Relaxed structures: Mg2Zn4S5Te

In Mg2Zn4S5Te, one Mg atom in 6 (4-fold site) was replaced by Al, Ca or In. All runs used one cell of 36 atoms, in which the atoms and the lattice relaxed.

Mg2Zn4S5Te (P3), relaxed in r2SCAN+rVV10:
{"group": "P3", "cell": {"a": 6.855, "c": 6.403}, "sites": [["Mg", "1a", 0, 0, 0.0071], ["Mg", "1b", "1/3", "2/3", 0.9415], ["S", "1a", 0, 0, 0.3906], ["S", "1c", "2/3", "1/3", 0.3745], ["S", "3d", 0.344, 0.023, 0.8736], ["Te", "1b", "1/3", "2/3", 0.379], ["Zn", "1c", "2/3", "1/3", 0.0072], ["Zn", "3d", 0.3371, 0.0322, 0.5098]]}

Al substituting for Mg (4-fold site) in Mg2Zn4S5Te (P3), 1 in 6, relaxed in r2SCAN:
{"group": "R3", "cell": {"a": 11.923, "c": 19.263}, "sites": [["Al", "3a", 0, 0, 0.9982], ["Mg", "3a", 0, 0, 0.3318], ["Mg", "3a", 0, 0, 0.6636], ["Mg", "9b", 0.0012, 0.6672, 0.3521], ["S", "3a", 0, 0, 0.2039], ["S", "3a", 0, 0, 0.536], ["S", "3a", 0, 0, 0.8778], ["S", "9b", 0.0014, 0.3347, 0.8744], ["S", "9b", 0.209, 0.0934, 0.0392], ["S", "9b", 0.2099, 0.4463, 0.3767], ["S", "9b", 0.2115, 0.4442, 0.0419], ["Te", "9b", 0.0001, 0.6664, 0.8732], ["Zn", "9b", 0.0015, 0.3344, 0.9968], ["Zn", "9b", 0.2096, 0.4517, 0.4984], ["Zn", "9b", 0.2105, 0.4531, 0.1632], ["Zn", "9b", 0.2121, 0.091, 0.1636]]}

Al substituting for Mg (4-fold site) in Mg2Zn4S5Te (P3), 1 in 6, relaxed in PBEsol:
{"group": "R3", "cell": {"a": 11.875, "c": 19.105}, "sites": [["Al", "3a", 0, 0, 0.9981], ["Mg", "3a", 0, 0, 0.3316], ["Mg", "3a", 0, 0, 0.6632], ["Mg", "9b", 0.002, 0.6673, 0.3538], ["S", "3a", 0, 0, 0.203], ["S", "3a", 0, 0, 0.5351], ["S", "3a", 0, 0, 0.8766], ["S", "9b", 0.0002, 0.3319, 0.2075], ["S", "9b", 0.2082, 0.4462, 0.3767], ["S", "9b", 0.21, 0.0929, 0.0392], ["S", "9b", 0.2109, 0.4438, 0.0418], ["Te", "9b", 0.0001, 0.6669, 0.2065], ["Zn", "9b", 0.0019, 0.3343, 0.9966], ["Zn", "9b", 0.2092, 0.4516, 0.4985], ["Zn", "9b", 0.2104, 0.4529, 0.1632], ["Zn", "9b", 0.212, 0.4544, 0.8302]]}

Al substituting for Mg (4-fold site) in Mg2Zn4S5Te (P3), 1 in 6, relaxed in r2SCAN+rVV10:
{"group": "R3", "cell": {"a": 11.874, "c": 19.191}, "sites": [["Al", "3a", 0, 0, 0.9981], ["Mg", "3a", 0, 0, 0.3317], ["Mg", "3a", 0, 0, 0.6634], ["Mg", "9b", 0.0016, 0.6671, 0.3526], ["S", "3a", 0, 0, 0.2038], ["S", "3a", 0, 0, 0.5358], ["S", "3a", 0, 0, 0.8776], ["S", "9b", 0.0014, 0.3347, 0.8744], ["S", "9b", 0.2093, 0.0933, 0.0392], ["S", "9b", 0.2096, 0.4464, 0.3768], ["S", "9b", 0.2115, 0.4441, 0.0418], ["Te", "9b", 0, 0.6663, 0.8735], ["Zn", "9b", 0.0014, 0.3343, 0.9966], ["Zn", "9b", 0.2096, 0.4519, 0.4984], ["Zn", "9b", 0.2103, 0.453, 0.1631], ["Zn", "9b", 0.2121, 0.4544, 0.8301]]}

Ca substituting for Mg (4-fold site) in Mg2Zn4S5Te (P3), 1 in 6, relaxed in r2SCAN:
{"group": "R3", "cell": {"a": 11.987, "c": 19.413}, "sites": [["Ca", "3a", 0, 0, 0.9968], ["Mg", "3a", 0, 0, 0.3308], ["Mg", "3a", 0, 0, 0.665], ["Mg", "9b", 0.0011, 0.6691, 0.3521], ["S", "3a", 0, 0, 0.2025], ["S", "3a", 0, 0, 0.5367], ["S", "3a", 0, 0, 0.8588], ["S", "9b", 0.0003, 0.3349, 0.2092], ["S", "9b", 0.2028, 0.4282, 0.7132], ["S", "9b", 0.2106, 0.4451, 0.0425], ["S", "9b", 0.2122, 0.4435, 0.3738], ["Te", "9b", 0.0004, 0.6654, 0.2075], ["Zn", "9b", 0.0029, 0.3338, 0.3313], ["Zn", "9b", 0.2089, 0.4501, 0.4939], ["Zn", "9b", 0.2091, 0.4496, 0.8326], ["Zn", "9b", 0.2104, 0.4528, 0.1638]]}

Ca substituting for Mg (4-fold site) in Mg2Zn4S5Te (P3), 1 in 6, relaxed in PBEsol:
{"group": "R3", "cell": {"a": 11.927, "c": 19.272}, "sites": [["Ca", "3a", 0, 0, 0.9964], ["Mg", "3a", 0, 0, 0.3306], ["Mg", "3a", 0, 0, 0.6649], ["Mg", "9b", 0.0008, 0.6691, 0.3533], ["S", "3a", 0, 0, 0.2018], ["S", "3a", 0, 0, 0.5361], ["S", "3a", 0, 0, 0.8584], ["S", "9b", 0.0002, 0.3348, 0.2091], ["S", "9b", 0.2024, 0.4289, 0.713], ["S", "9b", 0.2095, 0.4448, 0.0425], ["S", "9b", 0.2112, 0.4432, 0.3739], ["Te", "9b", 0.0005, 0.6655, 0.2074], ["Zn", "9b", 0.0026, 0.3338, 0.3309], ["Zn", "9b", 0.2088, 0.45, 0.494], ["Zn", "9b", 0.209, 0.4497, 0.8326], ["Zn", "9b", 0.2101, 0.4528, 0.1638]]}

Ca substituting for Mg (4-fold site) in Mg2Zn4S5Te (P3), 1 in 6, relaxed in r2SCAN+rVV10:
{"group": "R3", "cell": {"a": 11.94, "c": 19.343}, "sites": [["Ca", "3a", 0, 0, 0.9964], ["Mg", "3a", 0, 0, 0.3308], ["Mg", "3a", 0, 0, 0.6649], ["Mg", "9b", 0.0008, 0.669, 0.3524], ["S", "3a", 0, 0, 0.2025], ["S", "3a", 0, 0, 0.5367], ["S", "3a", 0, 0, 0.8585], ["S", "9b", 0.0002, 0.3348, 0.2092], ["S", "9b", 0.2027, 0.4283, 0.7132], ["S", "9b", 0.2104, 0.4452, 0.0425], ["S", "9b", 0.2121, 0.4435, 0.3737], ["Te", "9b", 0.0003, 0.6653, 0.2077], ["Zn", "9b", 0.0028, 0.3337, 0.3311], ["Zn", "9b", 0.2087, 0.45, 0.4938], ["Zn", "9b", 0.2091, 0.4497, 0.8327], ["Zn", "9b", 0.2103, 0.4529, 0.1638]]}

In substituting for Mg (4-fold site) in Mg2Zn4S5Te (P3), 1 in 6, spin-polarized, relaxed in r2SCAN:
{"group": "R3", "cell": {"a": 11.956, "c": 19.484}, "sites": [["In", "3a", 0, 0, 0.9931], ["Mg", "3a", 0, 0, 0.3322], ["Mg", "3a", 0, 0, 0.6654], ["Mg", "9b", 0.0015, 0.6672, 0.0181], ["S", "3a", 0, 0, 0.2047], ["S", "3a", 0, 0, 0.5373], ["S", "3a", 0, 0, 0.8546], ["S", "9b", 0.0014, 0.3334, 0.5428], ["S", "9b", 0.2047, 0.4331, 0.7141], ["S", "9b", 0.211, 0.4448, 0.0434], ["S", "9b", 0.211, 0.4422, 0.3731], ["Te", "9b", 0.0022, 0.6685, 0.5409], ["Zn", "9b", 0.0006, 0.3325, 0.3312], ["Zn", "9b", 0.2078, 0.4489, 0.4928], ["Zn", "9b", 0.2099, 0.451, 0.8336], ["Zn", "9b", 0.2106, 0.4526, 0.1644]]}

In substituting for Mg (4-fold site) in Mg2Zn4S5Te (P3), 1 in 6, spin-polarized, relaxed in PBEsol:
{"group": "R3", "cell": {"a": 11.9, "c": 19.33}, "sites": [["In", "3a", 0, 0, 0.9932], ["Mg", "3a", 0, 0, 0.3319], ["Mg", "3a", 0, 0, 0.6654], ["Mg", "9b", 0.0017, 0.6675, 0.0192], ["S", "3a", 0, 0, 0.2038], ["S", "3a", 0, 0, 0.5367], ["S", "3a", 0, 0, 0.8555], ["S", "9b", 0.0013, 0.3334, 0.5426], ["S", "9b", 0.204, 0.4334, 0.7137], ["S", "9b", 0.2098, 0.4446, 0.0434], ["S", "9b", 0.2103, 0.442, 0.3733], ["Te", "9b", 0.0019, 0.6684, 0.5407], ["Zn", "9b", 0.0007, 0.3324, 0.3307], ["Zn", "9b", 0.2077, 0.4488, 0.4931], ["Zn", "9b", 0.2098, 0.451, 0.8334], ["Zn", "9b", 0.2103, 0.4526, 0.1644]]}

In substituting for Mg (4-fold site) in Mg2Zn4S5Te (P3), 1 in 6, spin-polarized, relaxed in r2SCAN+rVV10:
{"group": "R3", "cell": {"a": 11.904, "c": 19.414}, "sites": [["In", "3a", 0, 0, 0.9922], ["Mg", "3a", 0, 0, 0.3323], ["Mg", "3a", 0, 0, 0.6655], ["Mg", "9b", 0.0015, 0.6677, 0.0184], ["S", "3a", 0, 0, 0.2049], ["S", "3a", 0, 0, 0.5374], ["S", "3a", 0, 0, 0.8538], ["S", "9b", 0.0015, 0.3336, 0.5429], ["S", "9b", 0.2049, 0.434, 0.7142], ["S", "9b", 0.2108, 0.4419, 0.3728], ["S", "9b", 0.2108, 0.4447, 0.0436], ["Te", "9b", 0.0024, 0.6685, 0.5411], ["Zn", "9b", 0.0001, 0.3323, 0.3309], ["Zn", "9b", 0.2074, 0.4486, 0.4925], ["Zn", "9b", 0.21, 0.4512, 0.8337], ["Zn", "9b", 0.2105, 0.4525, 0.1645]]}
